Relaxed structures: MgZn2O3

One point defect at a time was put into MgZn2O3: Mg vacancy; Zn-on-Mg antisite; H interstitial. The perfect cell has 48 atoms. Its lattice was held, and the atoms relaxed.

MgZn2O3 (P-3m1), relaxed in r2SCAN+rVV10:
{"group": "P-3m1", "cell": {"a": 2.995, "c": 14.669}, "sites": [["Mg", "2d", "1/3", "2/3", 0.9177], ["O", "1a", 0, 0, 0], ["O", "1b", 0, 0, 0.5], ["O", "2d", "1/3", "2/3", 0.1628], ["O", "2d", "1/3", "2/3", 0.6681], ["Zn", "2c", 0, 0, 0.2479], ["Zn", "2d", "1/3", "2/3", 0.416]]}

A neutral Mg vacancy in MgZn2O3 (P-3m1), 48-atom cell, spin-polarized, relaxed in r2SCAN:
{"group": "P3m1", "cell": {"a": 6.008, "c": 14.71}, "sites": [["Mg", "1b", "1/3", "2/3", 0.915], ["Mg", "3d", 0.0028, 0.5014, 0.0802], ["Mg", "3d", 0.3253, 0.1626, 0.9241], ["O", "1a", 0, 0, 0.3326], ["O", "1a", 0, 0, 0.8363], ["O", "1b", "1/3", "2/3", 0.1643], ["O", "1b", "1/3", "2/3", 0.666], ["O", "1c", "2/3", "1/3", 0.0008], ["O", "1c", "2/3", "1/3", 0.5002], ["O", "3d", 0.0017, 0.5008, 0.3345], ["O", "3d", 0.1669, 0.3338, 0.4995], ["O", "3d", 0.1753, 0.3506, 0.9956], ["O", "3d", 0.3319, 0.1659, 0.6663], ["O", "3d", 0.355, 0.1775, 0.1715], ["O", "3d", 0.5009, 0.0017, 0.8339], ["Zn", "1a", 0, 0, 0.5845], ["Zn", "1b", "1/3", "2/3", 0.4135], ["Zn", "1c", "2/3", "1/3", 0.251], ["Zn", "1c", "2/3", "1/3", 0.7554], ["Zn", "3d", 0.162, 0.3241, 0.24], ["Zn", "3d", 0.1661, 0.3323, 0.7541], ["Zn", "3d", 0.3314, 0.1657, 0.4149], ["Zn", "3d", 0.5002, 0.0004, 0.5847]]}

A neutral Mg vacancy in MgZn2O3 (P-3m1), 48-atom cell, spin-polarized, relaxed in PBEsol:
{"group": "P3m1", "cell": {"a": 6.011, "c": 14.703}, "sites": [["Mg", "1c", "2/3", "1/3", 0.915], ["Mg", "3d", 0.1709, 0.3417, 0.924], ["Mg", "3d", 0.3365, 0.1682, 0.0802], ["O", "1a", 0, 0, 0.0009], ["O", "1a", 0, 0, 0.5], ["O", "1b", "1/3", "2/3", 0.333], ["O", "1b", "1/3", "2/3", 0.8357], ["O", "1c", "2/3", "1/3", 0.1649], ["O", "1c", "2/3", "1/3", 0.6657], ["O", "3d", 0.156, 0.3121, 0.172], ["O", "3d", 0.1674, 0.3348, 0.6659], ["O", "3d", 0.3313, 0.1656, 0.8333], ["O", "3d", 0.3354, 0.1677, 0.3347], ["O", "3d", 0.5003, 0.0005, 0.4994], ["O", "3d", 0.5085, 0.0169, 0.9956], ["Zn", "1a", 0, 0, 0.2513], ["Zn", "1a", 0, 0, 0.7552], ["Zn", "1b", "1/3", "2/3", 0.5844], ["Zn", "1c", "2/3", "1/3", 0.4137], ["Zn", "3d", 0.001, 0.5005, 0.754], ["Zn", "3d", 0.0094, 0.5047, 0.2402], ["Zn", "3d", 0.1676, 0.3351, 0.4151], ["Zn", "3d", 0.333, 0.1665, 0.5848]]}

A neutral Mg vacancy in MgZn2O3 (P-3m1), 48-atom cell, spin-polarized, relaxed in r2SCAN+rVV10:
{"group": "P3m1", "cell": {"a": 5.991, "c": 14.669}, "sites": [["Mg", "1c", "2/3", "1/3", 0.915], ["Mg", "3d", 0.1706, 0.3412, 0.9241], ["Mg", "3d", 0.336, 0.168, 0.0803], ["O", "1a", 0, 0, 0.0008], ["O", "1a", 0, 0, 0.5], ["O", "1b", "1/3", "2/3", 0.3327], ["O", "1b", "1/3", "2/3", 0.8362], ["O", "1c", "2/3", "1/3", 0.1644], ["O", "1c", "2/3", "1/3", 0.6661], ["O", "3d", 0.156, 0.312, 0.1713], ["O", "3d", 0.1674, 0.3347, 0.6663], ["O", "3d", 0.3316, 0.1658, 0.8339], ["O", "3d", 0.3351, 0.1676, 0.3344], ["O", "3d", 0.5003, 0.0006, 0.4995], ["O", "3d", 0.5084, 0.0168, 0.9958], ["Zn", "1a", 0, 0, 0.2511], ["Zn", "1a", 0, 0, 0.7553], ["Zn", "1b", "1/3", "2/3", 0.5844], ["Zn", "1c", "2/3", "1/3", 0.4135], ["Zn", "3d", 0.001, 0.5005, 0.754], ["Zn", "3d", 0.0091, 0.5046, 0.2401], ["Zn", "3d", 0.1676, 0.3352, 0.4149], ["Zn", "3d", 0.3329, 0.1665, 0.5847]]}

A neutral Zn-on-Mg antisite in MgZn2O3 (P-3m1), 48-atom cell, relaxed in r2SCAN:
{"group": "P3m1", "cell": {"a": 6.008, "c": 14.71}, "sites": [["Mg", "1b", "1/3", "2/3", 0.9164], ["Mg", "3d", 0, 0.5, 0.0824], ["Mg", "3d", 0.3332, 0.1666, 0.9177], ["O", "1a", 0, 0, 0.3319], ["O", "1a", 0, 0, 0.8374], ["O", "1b", "1/3", "2/3", 0.1627], ["O", "1b", "1/3", "2/3", 0.6681], ["O", "1c", "2/3", "1/3", 0.0001], ["O", "1c", "2/3", "1/3", 0.5001], ["O", "3d", 0.0004, 0.5002, 0.3323], ["O", "3d", 0.1666, 0.3333, 0.5001], ["O", "3d", 0.1685, 0.3371, 0.9988], ["O", "3d", 0.3332, 0.1666, 0.6681], ["O", "3d", 0.3362, 0.1681, 0.1638], ["O", "3d", 0.5002, 0.0004, 0.8369], ["Zn", "1a", 0, 0, 0.0812], ["Zn", "1a", 0, 0, 0.5841], ["Zn", "1b", "1/3", "2/3", 0.4161], ["Zn", "1c", "2/3", "1/3", 0.2495], ["Zn", "1c", "2/3", "1/3", 0.752], ["Zn", "3d", 0, 0.5, 0.5841], ["Zn", "3d", 0.1665, 0.333, 0.2478], ["Zn", "3d", 0.1665, 0.333, 0.752], ["Zn", "3d", 0.333, 0.1665, 0.4162]]}

A neutral Zn-on-Mg antisite in MgZn2O3 (P-3m1), 48-atom cell, relaxed in PBEsol:
{"group": "P3m1", "cell": {"a": 6.011, "c": 14.703}, "sites": [["Mg", "1b", "1/3", "2/3", 0.916], ["Mg", "3d", 0.0001, 0.5, 0.0827], ["Mg", "3d", 0.3332, 0.1666, 0.9175], ["O", "1a", 0, 0, 0.3321], ["O", "1a", 0, 0, 0.837], ["O", "1b", "1/3", "2/3", 0.163], ["O", "1b", "1/3", "2/3", 0.668], ["O", "1c", "2/3", "1/3", 0.0002], ["O", "1c", "2/3", "1/3", 0.5001], ["O", "3d", 0.0004, 0.5002, 0.3324], ["O", "3d", 0.1667, 0.3333, 0.5002], ["O", "3d", 0.1685, 0.3371, 0.9988], ["O", "3d", 0.3332, 0.1666, 0.668], ["O", "3d", 0.3358, 0.1679, 0.1642], ["O", "3d", 0.5002, 0.0004, 0.8365], ["Zn", "1a", 0, 0, 0.0811], ["Zn", "1a", 0, 0, 0.584], ["Zn", "1b", "1/3", "2/3", 0.4161], ["Zn", "1c", "2/3", "1/3", 0.2499], ["Zn", "1c", "2/3", "1/3", 0.7518], ["Zn", "3d", 0, 0.5, 0.584], ["Zn", "3d", 0.1664, 0.3328, 0.248], ["Zn", "3d", 0.1665, 0.333, 0.7518], ["Zn", "3d", 0.333, 0.1665, 0.4163]]}

A neutral Zn-on-Mg antisite in MgZn2O3 (P-3m1), 48-atom cell, relaxed in r2SCAN+rVV10:
{"group": "P3m1", "cell": {"a": 5.991, "c": 14.669}, "sites": [["Mg", "1b", "1/3", "2/3", 0.9163], ["Mg", "3d", 0.0001, 0.5, 0.0824], ["Mg", "3d", 0.3332, 0.1666, 0.9177], ["O", "1a", 0, 0, 0.3319], ["O", "1a", 0, 0, 0.8373], ["O", "1b", "1/3", "2/3", 0.1627], ["O", "1b", "1/3", "2/3", 0.668], ["O", "1c", "2/3", "1/3", 0.0001], ["O", "1c", "2/3", "1/3", 0.5001], ["O", "3d", 0.0004, 0.5002, 0.3323], ["O", "3d", 0.1666, 0.3333, 0.5001], ["O", "3d", 0.1686, 0.3371, 0.9988], ["O", "3d", 0.3332, 0.1666, 0.668], ["O", "3d", 0.3362, 0.1681, 0.1639], ["O", "3d", 0.5002, 0.0004, 0.8368], ["Zn", "1a", 0, 0, 0.0813], ["Zn", "1a", 0, 0, 0.584], ["Zn", "1b", "1/3", "2/3", 0.4161], ["Zn", "1c", "2/3", "1/3", 0.2496], ["Zn", "1c", "2/3", "1/3", 0.752], ["Zn", "3d", 0, 0.5, 0.584], ["Zn", "3d", 0.1665, 0.333, 0.2479], ["Zn", "3d", 0.1665, 0.333, 0.7519], ["Zn", "3d", 0.333, 0.1665, 0.4162]]}

A neutral H interstitial in MgZn2O3 (P-3m1), 48-atom cell, relaxed in r2SCAN:
{"group": "C2", "cell": {"a": 10.405, "b": 6.008, "c": 14.71, "beta": 90.0}, "sites": [["H", "2b", 0, 0.3744, 0.5], ["Mg", "4c", 0.0822, 0.2484, 0.9189], ["Mg", "4c", 0.0823, 0.7471, 0.9191], ["Mg", "4c", 0.167, 0.4976, 0.0812], ["Mg", "4c", 0.1674, 0.9975, 0.0816], ["O", "2a", 0, 0.4974, 0], ["O", "2a", 0, 0.9977, 0], ["O", "2b", 0, 0.0243, 0.5], ["O", "2b", 0, 0.5378, 0.5], ["O", "4c", 0.0778, 0.2525, 0.6686], ["O", "4c", 0.08, 0.7511, 0.669], ["O", "4c", 0.0843, 0.7468, 0.1608], ["O", "4c", 0.0847, 0.2475, 0.1612], ["O", "4c", 0.1648, 0.498, 0.8394], ["O", "4c", 0.1651, 0.9983, 0.8396], ["O", "4c", 0.171, 0.4965, 0.3301], ["O", "4c", 0.1726, 0.9905, 0.3249], ["O", "4c", 0.248, 0.2609, 0.5], ["O", "4c", 0.25, 0.2477, 0], ["Zn", "4c", 0.0009, 0.9967, 0.244], ["Zn", "4c", 0.0025, 0.499, 0.2461], ["Zn", "4c", 0.0906, 0.7522, 0.41], ["Zn", "4c", 0.0972, 0.2289, 0.4026], ["Zn", "4c", 0.1625, 0.004, 0.5832], ["Zn", "4c", 0.1677, 0.5036, 0.5886], ["Zn", "4c", 0.245, 0.7497, 0.7567], ["Zn", "4c", 0.2452, 0.2443, 0.7558]]}

A neutral H interstitial in MgZn2O3 (P-3m1), 48-atom cell, relaxed in PBEsol:
{"group": "C2", "cell": {"a": 10.412, "b": 6.011, "c": 14.703, "beta": 90.0}, "sites": [["H", "2b", 0, 0.3721, 0.5], ["Mg", "4c", 0.0821, 0.248, 0.9187], ["Mg", "4c", 0.0821, 0.7467, 0.919], ["Mg", "4c", 0.1671, 0.4971, 0.0814], ["Mg", "4c", 0.1675, 0.9971, 0.0819], ["O", "2a", 0, 0.497, 0], ["O", "2a", 0, 0.9972, 0], ["O", "2b", 0, 0.0433, 0.5], ["O", "2b", 0, 0.5391, 0.5], ["O", "4c", 0.0781, 0.2533, 0.6692], ["O", "4c", 0.0787, 0.7517, 0.6681], ["O", "4c", 0.0845, 0.7462, 0.1613], ["O", "4c", 0.0849, 0.247, 0.1615], ["O", "4c", 0.1646, 0.498, 0.8391], ["O", "4c", 0.1649, 0.9977, 0.8393], ["O", "4c", 0.172, 0.4939, 0.3301], ["O", "4c", 0.1731, 0.989, 0.3247], ["O", "4c", 0.2495, 0.7645, 0.4993], ["O", "4c", 0.25, 0.2473, 0.9999], ["Zn", "4c", 0.0011, 0.9966, 0.2443], ["Zn", "4c", 0.0028, 0.4985, 0.2461], ["Zn", "4c", 0.0921, 0.748, 0.4091], ["Zn", "4c", 0.0986, 0.2284, 0.402], ["Zn", "4c", 0.1609, 0.0047, 0.5828], ["Zn", "4c", 0.1673, 0.5038, 0.5883], ["Zn", "4c", 0.2443, 0.7489, 0.7566], ["Zn", "4c", 0.2444, 0.2436, 0.7558]]}

A neutral H interstitial in MgZn2O3 (P-3m1), 48-atom cell, relaxed in r2SCAN+rVV10:
{"group": "C2", "cell": {"a": 10.376, "b": 5.991, "c": 14.669, "beta": 90.0}, "sites": [["H", "2a", 0, 0.372, 0], ["Mg", "4c", 0.0822, 0.2484, 0.4189], ["Mg", "4c", 0.0823, 0.7471, 0.4191], ["Mg", "4c", 0.167, 0.4976, 0.5812], ["Mg", "4c", 0.1674, 0.9975, 0.5816], ["O", "2a", 0, 0.022, 0], ["O", "2a", 0, 0.5362, 0], ["O", "2b", 0, 0.4974, 0.5], ["O", "2b", 0, 0.9978, 0.5], ["O", "4c", 0.0778, 0.2525, 0.1684], ["O", "4c", 0.0801, 0.7512, 0.169], ["O", "4c", 0.0843, 0.7469, 0.6609], ["O", "4c", 0.0847, 0.2476, 0.6613], ["O", "4c", 0.1648, 0.4979, 0.3393], ["O", "4c", 0.1651, 0.9983, 0.3396], ["O", "4c", 0.1709, 0.4969, 0.8302], ["O", "4c", 0.1727, 0.9905, 0.8249], ["O", "4c", 0.2479, 0.2601, 0.9999], ["O", "4c", 0.25, 0.2477, 0.5], ["Zn", "4c", 0.0009, 0.9968, 0.7442], ["Zn", "4c", 0.0025, 0.4992, 0.7462], ["Zn", "4c", 0.0903, 0.7528, 0.9103], ["Zn", "4c", 0.0972, 0.2292, 0.9026], ["Zn", "4c", 0.1627, 0.004, 0.0833], ["Zn", "4c", 0.1677, 0.5036, 0.0884], ["Zn", "4c", 0.245, 0.7496, 0.2566], ["Zn", "4c", 0.2452, 0.2443, 0.2557]]}
